Relaxed structures: In2W3O12

In In2W3O12, every In atom was replaced by Al, Ti or V. Each began in the structure of In2W3O12, and the atoms and the lattice relaxed within its symmetry.

In2W3O12 (Pbcn), relaxed in r2SCAN:
{"group": "Pbcn", "cell": {"a": 13.422, "b": 9.701, "c": 9.798}, "sites": [["In", "8d", 0.1191, 0.2507, 0.9639], ["O", "8d", 0.0282, 0.1752, 0.5812], ["O", "8d", 0.0577, 0.3716, 0.1244], ["O", "8d", 0.0921, 0.4183, 0.8264], ["O", "8d", 0.1402, 0.0794, 0.0958], ["O", "8d", 0.1734, 0.1337, 0.7948], ["O", "8d", 0.2371, 0.1754, 0.5133], ["W", "4c", 0, 0.4755, 0.25], ["W", "8d", 0.1452, 0.1016, 0.6206]]}

In2W3O12 (Pbcn), relaxed in r2SCAN+D3(BJ)-ATM:
{"group": "Pbcn", "cell": {"a": 13.282, "b": 9.677, "c": 9.748}, "sites": [["In", "8d", 0.12, 0.2511, 0.9625], ["O", "8d", 0.0265, 0.1703, 0.5868], ["O", "8d", 0.0541, 0.373, 0.1199], ["O", "8d", 0.0952, 0.4166, 0.8209], ["O", "8d", 0.1412, 0.084, 0.1002], ["O", "8d", 0.178, 0.1312, 0.7967], ["O", "8d", 0.236, 0.1713, 0.5114], ["W", "4c", 0, 0.4766, 0.25], ["W", "8d", 0.1457, 0.0977, 0.6232]]}

Al2W3O12 (Pbcn), relaxed in r2SCAN:
{"group": "Pbcn", "cell": {"a": 12.607, "b": 9.075, "c": 9.158}, "sites": [["Al", "8d", 0.1195, 0.2502, 0.9654], ["O", "8d", 0.0209, 0.1815, 0.5737], ["O", "8d", 0.0642, 0.3652, 0.1182], ["O", "8d", 0.0961, 0.4099, 0.8349], ["O", "8d", 0.1394, 0.0902, 0.0924], ["O", "8d", 0.1703, 0.1369, 0.807], ["O", "8d", 0.2444, 0.1818, 0.5078], ["W", "4c", 0, 0.4761, 0.25], ["W", "8d", 0.1448, 0.1029, 0.6195]]}

Al2W3O12 (Pbcn), relaxed in PBEsol:
{"group": "Pbcn", "cell": {"a": 12.677, "b": 9.092, "c": 9.183}, "sites": [["Al", "8d", 0.1189, 0.2503, 0.9662], ["O", "8d", 0.0216, 0.1837, 0.5708], ["O", "8d", 0.0657, 0.3641, 0.1207], ["O", "8d", 0.0948, 0.411, 0.8377], ["O", "8d", 0.1389, 0.0882, 0.0906], ["O", "8d", 0.168, 0.1384, 0.8062], ["O", "8d", 0.245, 0.1834, 0.5087], ["W", "4c", 0, 0.4756, 0.25], ["W", "8d", 0.1445, 0.1048, 0.6183]]}

Al2W3O12 (Pbcn), relaxed in r2SCAN+D3(BJ)-ATM:
{"group": "Pbcn", "cell": {"a": 12.528, "b": 9.052, "c": 9.127}, "sites": [["Al", "8d", 0.1201, 0.2503, 0.9646], ["O", "8d", 0.0199, 0.1793, 0.5769], ["O", "8d", 0.0621, 0.3665, 0.1152], ["O", "8d", 0.0981, 0.4084, 0.8314], ["O", "8d", 0.1397, 0.0928, 0.095], ["O", "8d", 0.1731, 0.1348, 0.8088], ["O", "8d", 0.2439, 0.1799, 0.5074], ["W", "4c", 0, 0.477, 0.25], ["W", "8d", 0.1451, 0.1009, 0.6213]]}

Ti2W3O12 (Pbcn), spin-polarized, relaxed in PBEsol:
{"group": "Pbcn", "cell": {"a": 13.175, "b": 9.394, "c": 9.477}, "sites": [["O", "8d", 0.0251, 0.1855, 0.5605], ["O", "8d", 0.0699, 0.3639, 0.1309], ["O", "8d", 0.0864, 0.416, 0.8456], ["O", "8d", 0.1386, 0.078, 0.0842], ["O", "8d", 0.1606, 0.1447, 0.7971], ["O", "8d", 0.2434, 0.1865, 0.5117], ["Ti", "8d", 0.1182, 0.2509, 0.9703], ["W", "4c", 0, 0.4738, 0.25], ["W", "8d", 0.1428, 0.1099, 0.6136]]}

Ti2W3O12 (Pbcn), spin-polarized, relaxed in r2SCAN+D3(BJ)-ATM:
{"group": "Pbcn", "cell": {"a": 13.041, "b": 9.398, "c": 9.48}, "sites": [["O", "8d", 0.024, 0.181, 0.5723], ["O", "8d", 0.0648, 0.3672, 0.125], ["O", "8d", 0.0916, 0.4143, 0.8372], ["O", "8d", 0.1402, 0.0827, 0.0902], ["O", "8d", 0.1688, 0.1382, 0.8001], ["O", "8d", 0.2414, 0.1826, 0.5121], ["Ti", "8d", 0.1198, 0.2511, 0.9674], ["W", "4c", 0, 0.4759, 0.25], ["W", "8d", 0.1437, 0.1045, 0.6188]]}

V2W3O12 (Pbcn), spin-polarized, relaxed in PBEsol:
{"group": "Pbcn", "cell": {"a": 12.999, "b": 9.293, "c": 9.369}, "sites": [["O", "8d", 0.0236, 0.1847, 0.5633], ["O", "8d", 0.0698, 0.364, 0.1286], ["O", "8d", 0.0887, 0.4144, 0.8443], ["O", "8d", 0.1394, 0.0812, 0.0866], ["O", "8d", 0.1629, 0.143, 0.8003], ["O", "8d", 0.2436, 0.186, 0.5103], ["V", "8d", 0.1184, 0.2502, 0.9693], ["W", "4c", 0, 0.4744, 0.25], ["W", "8d", 0.1432, 0.1084, 0.615]]}

V2W3O12 (Pbcn), spin-polarized, relaxed in r2SCAN+D3(BJ)-ATM:
{"group": "Pbcn", "cell": {"a": 12.849, "b": 9.305, "c": 9.368}, "sites": [["O", "8d", 0.0223, 0.1737, 0.5794], ["O", "8d", 0.0608, 0.3698, 0.1178], ["O", "8d", 0.0959, 0.4121, 0.8304], ["O", "8d", 0.1419, 0.091, 0.0975], ["O", "8d", 0.174, 0.1348, 0.8045], ["O", "8d", 0.2397, 0.1749, 0.5085], ["V", "8d", 0.1203, 0.25, 0.9648], ["W", "4c", 0, 0.477, 0.25], ["W", "8d", 0.1448, 0.0987, 0.6222]]}

Ti2W3O12 (Pbcn), held on the lattice of In2W3O12, spin-polarized, relaxed in r2SCAN:
{"group": "Pbcn", "cell": {"a": 13.41, "b": 9.701, "c": 9.795}, "sites": [["O", "8d", 0.0302, 0.1893, 0.5562], ["O", "8d", 0.0679, 0.3668, 0.134], ["O", "8d", 0.082, 0.4172, 0.8448], ["O", "8d", 0.1369, 0.0673, 0.0799], ["O", "8d", 0.1517, 0.1452, 0.7943], ["O", "8d", 0.2467, 0.1871, 0.5255], ["Ti", "8d", 0.1154, 0.2508, 0.9731], ["W", "4c", 0, 0.4746, 0.25], ["W", "8d", 0.1426, 0.1129, 0.6148]]}

Ti2W3O12 (Pbcn), held on the lattice of In2W3O12, spin-polarized, relaxed in PBEsol:
{"group": "Pbcn", "cell": {"a": 13.508, "b": 9.705, "c": 9.818}, "sites": [["O", "8d", 0.0303, 0.1898, 0.5506], ["O", "8d", 0.0673, 0.3667, 0.1335], ["O", "8d", 0.0795, 0.4149, 0.8483], ["O", "8d", 0.1355, 0.0684, 0.0736], ["O", "8d", 0.1481, 0.15, 0.7898], ["O", "8d", 0.2484, 0.187, 0.5241], ["Ti", "8d", 0.113, 0.2504, 0.9731], ["W", "4c", 0, 0.4751, 0.25], ["W", "8d", 0.1426, 0.1135, 0.6105]]}

Ti2W3O12 (Pbcn), held on the lattice of In2W3O12, spin-polarized, relaxed in r2SCAN+D3(BJ)-ATM:
{"group": "Pbcn", "cell": {"a": 13.273, "b": 9.678, "c": 9.745}, "sites": [["O", "8d", 0.0289, 0.1868, 0.5588], ["O", "8d", 0.0676, 0.3671, 0.1327], ["O", "8d", 0.0836, 0.4164, 0.844], ["O", "8d", 0.138, 0.0705, 0.0823], ["O", "8d", 0.1549, 0.1438, 0.7956], ["O", "8d", 0.2458, 0.1858, 0.5229], ["Ti", "8d", 0.1163, 0.2507, 0.9723], ["W", "4c", 0, 0.4752, 0.25], ["W", "8d", 0.143, 0.1104, 0.6159]]}
